Relaxed structures: MgGeO3

Films of MgGeO3 were cut with (0001) or (10-11) faces. Each has the bulk's composition, and bare surfaces. Indices refer to the conventional cell of the ordered crystal (R-3). The in-plane lattice was held at the bulk's, and all atoms relaxed.

The (10-11) surface of MgGeO3 (R-3), 8.2 Å film, relaxed in PBEsol (GPAW):
20
Lattice="4.9705 0 0 -2.4852 4.8158 0 0 0 20.7163" pbc="T T F"
O -0.596 2.707 6.466
Mg 2.65 3.542 6.934
O 3.648 0.227 7.425
Ge -0.069 1.62 7.739
O 1.685 2.243 8.063
O -1.572 4.755 8.393
Ge 2.541 0.673 8.887
O -0.993 1.981 9.285
Mg 2.477 3.431 9.739
O 0.688 4.258 10.148
O 1.797 1.522 10.569
Mg 0.008 2.349 10.977
O -1.492 3.799 11.432
Ge 2.43 0.291 11.829
O 4.058 1.025 12.324
O 0.8 3.537 12.654
Ge 2.554 4.159 12.977
O 1.322 0.737 13.291
Mg -0.165 2.238 13.783
O 3.081 3.073 14.25
